Relaxed structures: CaLa2Zn

One point defect at a time was put into CaLa2Zn: La-on-Ca antisite; Zn vacancy; La vacancy (13-fold site). The perfect cell has 32 atoms. Its lattice was held, and the atoms relaxed.

CaLa2Zn (P4mm), relaxed in r2SCAN:
{"group": "P4mm", "cell": {"a": 3.704, "c": 9.372}, "sites": [["Ca", "1a", 0, 0, 0.9951], ["La", "1a", 0, 0, 0.6051], ["La", "1b", 0.5, 0.5, 0.3218], ["Zn", "1b", 0.5, 0.5, 0.8034]]}

A neutral La-on-Ca antisite in CaLa2Zn (P4mm), 32-atom cell, relaxed in r2SCAN:
{"group": "I4mm", "cell": {"a": 10.476, "c": 18.744}, "sites": [["Ca", "2a", 0, 0, 0.504], ["Ca", "4b", 0, 0.5, 0.4975], ["Ca", "8c", 0.2472, 0.2472, 0.5018], ["La", "2a", 0, 0, 0.0095], ["La", "2a", 0, 0, 0.1848], ["La", "2a", 0, 0, 0.6903], ["La", "4b", 0, 0.5, 0.2081], ["La", "8c", 0.25, 0.25, 0.6967], ["La", "8d", 0, 0.2366, 0.8435], ["La", "8d", 0, 0.2431, 0.3371], ["Zn", "8d", 0, 0.2613, 0.5981], ["Zn", "8d", 0, 0.2649, 0.0974]]}

A neutral La-on-Ca antisite in CaLa2Zn (P4mm), 32-atom cell, relaxed in PBEsol:
{"group": "I4mm", "cell": {"a": 10.301, "c": 18.096}, "sites": [["Ca", "2a", 0, 0, 0.5019], ["Ca", "4b", 0, 0.5, 0.4956], ["Ca", "8c", 0.2478, 0.2478, 0.4995], ["La", "2a", 0, 0, 0.0037], ["La", "2a", 0, 0, 0.1895], ["La", "2a", 0, 0, 0.6941], ["La", "4b", 0, 0.5, 0.2081], ["La", "8c", 0.2494, 0.2494, 0.7], ["La", "8d", 0, 0.2375, 0.8432], ["La", "8d", 0, 0.2432, 0.3364], ["Zn", "8d", 0, 0.2591, 0.5986], ["Zn", "8d", 0, 0.2618, 0.0977]]}

A neutral Zn vacancy in CaLa2Zn (P4mm), 32-atom cell, relaxed in r2SCAN:
{"group": "I4mm", "cell": {"a": 10.476, "c": 18.744}, "sites": [["Ca", "8d", 0, 0.2529, 0.0024], ["Ca", "8d", 0, 0.2545, 0.503], ["La", "2a", 0, 0, 0.3527], ["La", "2a", 0, 0, 0.8467], ["La", "4b", 0, 0.5, 0.323], ["La", "8c", 0.2497, 0.2497, 0.3408], ["La", "8d", 0, 0.241, 0.6983], ["La", "8d", 0, 0.2422, 0.1955], ["Zn", "2a", 0, 0, 0.589], ["Zn", "4b", 0, 0.5, 0.107], ["Zn", "8c", 0.2487, 0.2487, 0.5978]]}

A neutral Zn vacancy in CaLa2Zn (P4mm), 32-atom cell, relaxed in PBEsol:
{"group": "I4mm", "cell": {"a": 10.301, "c": 18.096}, "sites": [["Ca", "8d", 0, 0.2505, 0.5005], ["Ca", "8d", 0, 0.2507, 0.9995], ["La", "2a", 0, 0, 0.3438], ["La", "2a", 0, 0, 0.8368], ["La", "4b", 0, 0.5, 0.3404], ["La", "8c", 0.2473, 0.2473, 0.3361], ["La", "8d", 0, 0.2484, 0.1988], ["La", "8d", 0, 0.2506, 0.7012], ["Zn", "2a", 0, 0, 0.5983], ["Zn", "4b", 0, 0.5, 0.0981], ["Zn", "8c", 0.2486, 0.2486, 0.5999]]}

A neutral La vacancy (13-fold site) in CaLa2Zn (P4mm), 32-atom cell, relaxed in r2SCAN:
{"group": "I4mm", "cell": {"a": 10.476, "c": 18.744}, "sites": [["Ca", "2a", 0, 0, 0.1352], ["Ca", "2a", 0, 0, 0.5023], ["Ca", "4b", 0, 0.5, 0.4834], ["Ca", "8c", 0.2371, 0.2371, 0.9982], ["La", "2a", 0, 0, 0.6865], ["La", "4b", 0, 0.5, 0.2162], ["La", "8c", 0.2491, 0.2491, 0.1896], ["La", "8d", 0, 0.2387, 0.3324], ["La", "8d", 0, 0.2398, 0.8306], ["Zn", "8d", 0, 0.2788, 0.5942], ["Zn", "8d", 0, 0.2959, 0.0986]]}

A neutral La vacancy (13-fold site) in CaLa2Zn (P4mm), 32-atom cell, relaxed in PBEsol:
{"group": "I4mm", "cell": {"a": 10.301, "c": 18.096}, "sites": [["Ca", "2a", 0, 0, 0.1322], ["Ca", "2a", 0, 0, 0.4994], ["Ca", "4b", 0, 0.5, 0.4784], ["Ca", "8c", 0.2373, 0.2373, 0.9965], ["La", "2a", 0, 0, 0.6866], ["La", "4b", 0, 0.5, 0.2205], ["La", "8c", 0.2483, 0.2483, 0.1927], ["La", "8d", 0, 0.2355, 0.8315], ["La", "8d", 0, 0.2359, 0.3302], ["Zn", "8d", 0, 0.2812, 0.5957], ["Zn", "8d", 0, 0.2989, 0.0988]]}
